Ta2NbPO10 (Pm)

Ta2NbPO10 was modelled from Ta2NbVO10 (Pm; itself made from Ta2O5 by substitution) by replacing V by P.

The DFT code relaxed the cell in PBE, with the DFT code's soft PAW datasets, plane waves to 420 eV, Gaussian smearing of 0.1 eV. A copy was also relaxed with the machine-learned potential PET-OMat-S and r2SCAN.

Computing times, on virtual CPUs of a shared Intel Xeon (Granite Rapids) server
Method | k-points | One run
PBE | 8×8×3 | 2.4 min on 2 CPUs
r2SCAN | 8×8×3 | 1.7 min on 2 CPUs
PET-OMat-S | n/a | under 1 s on 1 CPU
One run is the wall time to compute the 14-atom cell from scratch, at fixed geometry with those k-points, plus any analysis of its bands, orbitals and charges, which differs between methods.

A machine-learned potential finds that this structure, once disturbed, distorts and gains at least 60 meV per atom. The formation energy's elemental references include orthorhombic P.

The crystal is monoclinic (Pm). Its primitive cell in POSCAR format:
Ta2NbPO10
1.0
4.0438 0 0.0196
0 3.779 0
0.0643 0 12.2397
O P Nb Ta
10 1 1 2
Direct
0.964 0.5 0.83
0.012 0 0.7201
0.0064 0 0.3092
0.0086 0.5 0.1723
0.5023 0 0.1292
0.5169 0.5 0.3504
0.5237 0.5 0.6555
0.0142 0.5 0.5086
0.0063 0 0.9728
0.4995 0 0.8499
0.861 0 0.8537
0.9397 0 0.1288
0.0791 0.5 0.6657
0.0663 0.5 0.3538

Property | Method and value
Band gap (eV) | PBE gives 1.83, r2SCAN gives 2.14
Formation energy (eV/atom) | PBE gives −2.404, r2SCAN gives −2.616
Volume per atom (Å³) | PBE gives 13.36, PET-OMat-S gives 13.45, r2SCAN gives 12.98
Harmonic-mean electron mass (m_e) | r2SCAN gives 0.855
Harmonic-mean hole mass (m_e) | PBE gives 1.95, r2SCAN gives 1.85

In PBE the gap is indirect; the valence edge is mainly O p; the conduction edge is mainly Nb d.

At 0 K, PET-OMat-S finds it unstable, with imaginary vibration at the zone centre (down to 502i cm⁻¹).